Orthorhombic AuAlTeSe from first principles

This crystal was derived from AuInSSe (Pmm2; itself made from FeSe by substitution) by replacing In by Al, then replacing S by Te.

Method
VASP relaxed the cell in PBE+D3(BJ), with PBE PAW potentials (Al, Se, Te, Au), a 520 eV cutoff, Gaussian smearing of 0.1 eV. A copy was also relaxed with the machine-learned potential PET-OMat-S+D3(BJ).

Computing times, on virtual CPUs of a shared server
Method | k-points | One run
PBE+D3(BJ) (VASP) | 8×7×6 | 1.8 min on 1 CPU
r2SCAN+rVV10 (VASP) | 8×7×6 | 6.7 min on 1 CPU
PET-OMat-S+D3(BJ) | n/a | under 1 s on 1 CPU
One run is the wall time to compute the 4-atom cell from scratch, at fixed geometry with those k-points, plus any analysis of its bands, orbitals and charges, which differs between methods.

A machine-learned potential finds that this structure, once disturbed, distorts and gains at least 73 meV per atom.

Structure
The crystal is orthorhombic (Pmm2). Its primitive cell in extended XYZ format, in Å:
4
Lattice="4.1112 0 0 0 4.049 0 0 0 5.6981" pbc="T T T"
Te 0 2.024 3.885
Se 2.056 0 1.711
Al 2.056 2.024 0.07
Au 0 0 0.032

Stability
At 0 K, PBE+D3(BJ) finds it unstable, with imaginary vibration at the zone centre (down to 91i cm⁻¹).

Properties
Property | PBE+D3(BJ) | PET-OMat-S+D3(BJ)
Formation energy (eV/atom) | −0.209 | −0.219
Volume per atom (Å³) | 23.71 | 23.76
Highest TO phonon at Γ (cm⁻¹) | 283 | 281

It has no band gap in PBE+D3(BJ). Local-orbital optB88-vdW in the program CP2K disagrees on the volume per atom, giving 25.92 Å³.